Ca4PtAg (C2/c)

The starting structure is a calculated one from the Alexandria database (agm005801113).

r2SCAN: meta-GGA DFT (VASP), gave the structure
PBEsol: plane-wave DFT (GPAW), relaxed for itself
PET-OMat-S: machine-learned potential, relaxed for itself

Computing times, on virtual CPUs of a shared Intel Xeon server
Method | k-points | One run
r2SCAN (VASP) | 5×5×6 | not given
r2SCAN (GPAW) | 5×5×6 | 13 min on 8 CPUs
PBEsol (GPAW) | 5×5×6 | 4.7 min on 8 CPUs
rMS-RPBEl (VASP) | 5×5×6 | not given
PET-OMat-S | n/a | under 1 s on 1 CPU
One run is the wall time to compute the 12-atom cell from scratch, at fixed geometry with those k-points, plus any analysis of its bands, orbitals and charges, which differs between methods.

The density of states is a broadened average over interpolated bands, and can be 20% or more from the value at the Fermi level itself. The k-mesh alone can make changes of about 3% in the density of states, so its trend here is hardly resolved.

data_Ca4PtAg
_symmetry_space_group_name_H-M 'C2/c'
_symmetry_Int_Tables_number 15
_cell_length_a 9.427
_cell_length_b 13.659
_cell_length_c 6.702
_cell_angle_alpha 90
_cell_angle_beta 123.44
_cell_angle_gamma 90
loop_
_atom_site_label
_atom_site_fract_x
_atom_site_fract_y
_atom_site_fract_z
Ca1 0.1186 0.1728 0.5906
Ca2 0.293 0.0609 0.2239
Ag1 0 0.363 0.25
Pt1 0 0.0025 0.75

Method | Formation energy (eV/atom) | Volume per atom (Å³) | Bulk modulus (GPa) | Density of states within 0.4 eV of E_F (states/eV per atom)
r2SCAN | −0.499 | 30.01 | n/a | 0.60
PBEsol | −0.449 | 28.88 | n/a | 0.64
PET-OMat-S | −0.492 | 30.56 | 28 | n/a

It has no band gap in r2SCAN.

At 0 K, PET-OMat-S finds no imaginary vibration in a supercell of 24 atoms.